Crystal record: CrMn2Al5 (I4/mmm)

This crystal was built from VMn2Al5 (I4/mmm) by replacing V by Cr.

Method
We optimised the atoms and lattice with plane-wave PBEsol in our DFT code, keeping the symmetry. For comparison we relaxed it with the hybrid HSE06 (our DFT code), the machine-learned potential SevenNet-l3i5 and r2SCAN (VASP).

Computing times, on virtual CPUs of a shared Intel Xeon server
Method | k-points | One run
PBEsol (our DFT code) | 10×10×10 | 2.5 min on 1 CPU
v2-sregTM (VASP) | 10×10×10 | not given
r2SCAN (VASP) | 10×10×10 | not given
HSE06 (our DFT code) | 8×8×8 | 81 s on 12 CPUs
RPA@PBEsol (VASP) | n/a | not given
SevenNet-l3i5 | n/a | 1.3 s on 1 CPU
PBEsol+DMFT (w2dynamics) | 10×10×10 | not given
One run is the wall time to compute the 8-atom cell from scratch, at fixed geometry with those k-points, plus any analysis of its bands, orbitals and charges, which differs between methods. The RPA's time for a cell covers about twenty starts of its program, on the primitive cell and several k-meshes, which count as one run. DMFT's k-points and times are for primitive cells, which can have fewer atoms, and one run covers its bands and all the iterations of its loop.

The formation energy's elemental references include antiferromagnetic fcc Mn. HSE06 tends to make a metal's bands too wide and its moments too large, so a GGA is often nearer to measurement. The density of states is a broadened average over interpolated bands, and can be 20% or more from the value at the Fermi level itself. Bulk CrMn2Al5 was computed with parallel spins. At its relaxed geometry under PBEsol, the lower of two antiparallel starts ends within 15 meV per magnetic atom, so the true order is left open.

Structure
The crystal is tetragonal (I4/mmm). Its primitive cell in POSCAR format:
CrMn2Al5
1.0
-3.8101 0 0
0 3.8101 0
1.905 -1.905 -7.4406
Al Cr Mn
5 1 2
Direct
0.5 0.5 0
0.8656 0.3656 0.7312
0.1344 0.6344 0.2688
0.3656 0.8656 0.7312
0.6344 0.1344 0.2688
0 0 0
0.7531 0.7531 0.5062
0.2469 0.2469 0.4938

Properties
Property | Method and value
Formation energy (eV/atom) | PBEsol gives −0.163, SevenNet-l3i5 gives −0.215
Spin moment per atom (μB) | PBEsol gives 0.74, HSE06 gives 1.26, r2SCAN gives 1.10
Volume per atom (Å³) | PBEsol gives 13.50, SevenNet-l3i5 gives 13.80
Bulk modulus (GPa) | SevenNet-l3i5 gives 114
Density of states at E_F (states/eV per atom) | PBEsol gives 0.55, HSE06 gives 0.25, r2SCAN gives 0.48

It has no band gap in PBEsol, and the states at the Fermi level are mainly Mn d and Cr d. It has none in HSE06 either. Dynamical mean-field theory (PBEsol+DMFT in w2dynamics; U = 4.5 eV and J = 0.7 eV on Cr d; U = 6 eV and J = 0.76 eV on Mn d) describes the paramagnet at 600 K. Such results depend on U and J. The paramagnet is a bad metal, in which d electrons of Cr and Mn scatter too strongly to form quasiparticles, so it has no mass enhancement. It has unscreened d moments of up to 2.1 μB.

Stability
At 0 K, SevenNet-l3i5 finds no imaginary vibration in a supercell of 32 atoms. The RPA's numerical error is about 5 meV per atom in a crystal with a clear gap and 15 in one without (40 in a magnetic metal), or at times three times that, so it doesn't resolve smaller differences. Its formation energies count from magnetic elements whose own energies can be 0.1 to 0.2 eV per atom off. In RPA@PBEsol (VASP), at the PBEsol geometry and so with some strain energy, this crystal's formation energy from the elements is −0.183 eV/atom.